Monoclinic Ta5Nb3N6 from first principles

This crystal was modelled from Nb4N3 (I4/mmm) by replacing 62.5% of the Nb by Ta in an ordered pattern.

The geometry is from PBEsol (our DFT code, 420 eV cutoff) under symmetry constraints. Values from the hybrid HSE06 (our DFT code), the machine-learned potential PET-OMat-S and the hybrid HSEsol (our DFT code) follow a separate relaxation.

Computing times, on virtual CPUs of a shared AMD EPYC server
Method | k-points | One run
PBEsol (our DFT code) | 6×6×5 | 41 s on 1 CPU
TM (VASP) | 6×6×5 | not given
r2SCAN (our DFT code) | 6×6×5 | 46 s on 1 CPU
HSE06 (our DFT code) | 6×6×5 | 79 s on 6 CPUs
HSEsol (our DFT code) | 6×6×5 | 79 s on 6 CPUs
PET-OMat-S | n/a | under 1 s on 1 CPU
One run is the wall time to compute the 14-atom cell from scratch, at fixed geometry with those k-points, plus any analysis of its bands, orbitals and charges, which differs between methods.

HSE06 tends to make a metal's bands too wide and its moments too large, so a GGA is often nearer to measurement. HSEsol tends to make a metal's bands too wide and its moments too large, so a GGA is often nearer to measurement. HSEsol is HSE06's screened hybrid on PBEsol in place of PBE. The density of states is a broadened average over interpolated bands, and can be 20% or more from the value at the Fermi level itself.

data_Ta5Nb3N6
_symmetry_space_group_name_H-M 'C2/m'
_symmetry_Int_Tables_number 12
_cell_length_a 6.142
_cell_length_b 8.586
_cell_length_c 6.168
_cell_angle_alpha 90
_cell_angle_beta 90.1
_cell_angle_gamma 90
loop_
_atom_site_label
_atom_site_fract_x
_atom_site_fract_y
_atom_site_fract_z
N1 0.2487 0 0.2489
N2 0 0.2488 0
N3 0 0.2499 0.5
Ta1 0 0 0
Nb1 0 0.5 0.5
Nb2 0 0.5 0
Nb3 0 0 0.5
Ta2 0.2506 0.2541 0.2507

Property | PBEsol | HSE06 | PET-OMat-S | HSEsol
Formation energy (eV/atom) | −1.125 | −1.054 | −0.957 | n/a
Volume per atom (Å³) | 11.62 | 11.65 | 12.06 | 11.46
Bulk modulus (GPa) | 321 | n/a | 286 | n/a
Density of states within 0.4 eV of E_F (states/eV per atom) | 0.35 | 0.27 | n/a | 0.27
Shear modulus (GPa) | 156 | n/a | 144 | n/a
Debye temperature from elasticity (K) | 510 | n/a | 492 | n/a

It has no band gap in PBEsol, and the states at the Fermi level are mainly Ta d and Nb d. It has none in HSE06 or HSEsol either.

At 0 K, PBEsol finds no imaginary vibration at the zone centre.